Relaxed structures: TiVMoPt

Films of TiVMoPt with (110) faces were cut to different thicknesses. Each has the bulk's composition, and bare surfaces. The in-plane lattice was held at the bulk's, and all atoms relaxed.

TiVMoPt (F-43m), relaxed in PBEsol (VASP):
{"group": "F-43m", "cell": {"a": 6.137}, "sites": [["Mo", "4c", 0.25, 0.25, 0.25], ["Pt", "4d", 0.25, 0.25, 0.75], ["Ti", "4a", 0, 0, 0], ["V", "4b", 0, 0, 0.5]]}

The (110) surface of TiVMoPt (F-43m), 4.3 Å film, relaxed in r2SCAN (VASP):
8
Lattice="6.1842 0 0 0 4.3729 0 0 0 15.1699" pbc="T T F"
Ti 3.021 2.186 6.448
Pt 1.485 0 6.543
Mo 4.739 0 6.575
V 0.031 2.186 6.747
V 3.123 0 8.423
Mo 1.647 2.186 8.595
Pt 4.577 2.186 8.627
Ti 6.113 0 8.722

The (110) surface of TiVMoPt (F-43m), 4.3 Å film, relaxed in PBEsol (VASP):
8
Lattice="6.1373 0 0 0 4.3397 0 0 0 15.1699" pbc="T T F"
Pt 1.471 0 6.54
Ti 3.007 2.17 6.462
Mo 4.697 0 6.587
V 0.031 2.17 6.753
V 3.099 0 8.417
Mo 1.628 2.17 8.583
Pt 4.54 2.17 8.63
Ti 6.076 0 8.708

The (110) surface of TiVMoPt (F-43m), 6.5 Å film, relaxed in r2SCAN (VASP):
12
Lattice="6.1842 0 0 0 4.3729 0 0 0 17.3397" pbc="T T F"
Ti 3.069 2.186 6.419
Pt 1.54 0 6.591
Mo 4.672 0 6.579
V 6.166 2.186 6.586
V 3.157 0 8.67
Ti 6.153 0 8.67
Mo 1.574 2.186 8.67
Pt 4.602 2.186 8.67
Pt 1.54 0 10.749
Mo 4.672 0 10.76
V 6.166 2.186 10.754
Ti 3.069 2.186 10.921

The (110) surface of TiVMoPt (F-43m), 6.5 Å film, relaxed in PBEsol (VASP):
12
Lattice="6.1373 0 0 0 4.3397 0 0 0 17.3397" pbc="T T F"
Ti 3.05 2.17 6.435
Pt 1.533 0 6.603
Mo 4.637 0 6.588
V 6.114 2.17 6.608
V 3.139 0 8.67
Ti 6.105 0 8.67
Mo 1.562 2.17 8.67
Pt 4.558 2.17 8.67
Pt 1.533 0 10.737
V 6.114 2.17 10.732
Mo 4.637 0 10.751
Ti 3.05 2.17 10.905

The (110) surface of TiVMoPt (F-43m), 8.7 Å film, relaxed in r2SCAN (VASP):
16
Lattice="6.1842 0 0 0 4.3729 0 0 0 19.5096" pbc="T T F"
Ti 3.099 2.186 6.422
Pt 1.502 0 6.575
Mo 4.659 0 6.584
V 0.012 2.186 6.555
V 3.119 0 8.574
Ti 6.155 0 8.659
Mo 1.555 2.186 8.657
Pt 4.635 2.186 8.685
Pt 1.543 0 10.825
Mo 4.647 0 10.852
V 0.027 2.186 10.936
Ti 3.063 2.186 10.85
Mo 1.567 2.186 12.926
Pt 4.595 2.186 12.934
V 3.104 0 12.955
Ti 0.007 0 13.088

The (110) surface of TiVMoPt (F-43m), 8.7 Å film, relaxed in PBEsol (VASP):
16
Lattice="6.1373 0 0 0 4.3397 0 0 0 19.5096" pbc="T T F"
Ti 3.081 2.17 6.454
Pt 1.493 0 6.593
Mo 4.62 0 6.606
V 0.008 2.17 6.581
V 3.097 0 8.585
Ti 6.11 0 8.669
Mo 1.542 2.17 8.663
Pt 4.599 2.17 8.696
Pt 1.53 0 10.814
Mo 4.611 0 10.846
Ti 3.041 2.17 10.841
V 0.028 2.17 10.924
V 3.077 0 12.929
Mo 1.551 2.17 12.904
Pt 4.561 2.17 12.917
Ti 0.012 0 13.056
